Orthorhombic TeMoO6 from first principles

TeMoO6 was built from WMoO6 (Amm2; itself made from MoO3 by substitution) by replacing W by Te.

How was it computed?
Structure relaxed by rev-vdW-DF2 in the program VASP.

Computing times, on virtual CPUs of a shared server
Method | k-points | One run
rev-vdW-DF2 (VASP) | 10×10×10 | 92 s on 8 CPUs
revTPSS (VASP) | 10×10×10 | 4.4 min on 6 CPUs
One run is the wall time to compute the 8-atom cell from scratch, at fixed geometry with those k-points, plus any analysis of its bands, orbitals and charges, which differs between methods.

A machine-learned potential finds that this structure, once disturbed, distorts and gains at least 15 meV per atom. The density of states is a broadened average over interpolated bands, and can be 20% or more from the value at the Fermi level itself. The orbitals' densities at the program's own Fermi level add up to more than the rev-vdW-DF2 density of states. Two such values in three are over 10% too low, and some by half.

Where are the atoms?
The crystal is orthorhombic (Amm2). Its primitive cell in extended XYZ format, in Å:
8
Lattice="-3.8301 0 0 0 -3.7778 0 0 1.8889 6.7226" pbc="T T T"
O -1.915 -1.889 5.909
O 0 0 0.87
O -1.915 -1.889 0.986
O 0 0 5.521
O -1.915 0 3.245
O 0 -1.889 3.617
Mo 0 -1.889 5.293
Te -1.915 0 1.448

What does the calculation predict?
Property | rev-vdW-DF2
Formation energy (eV/atom) | −1.343
Volume per atom (Å³) | 12.16
Density of states at E_F (states/eV per atom) | 0.13

It has no band gap in rev-vdW-DF2, and the states at the Fermi level are mainly O p.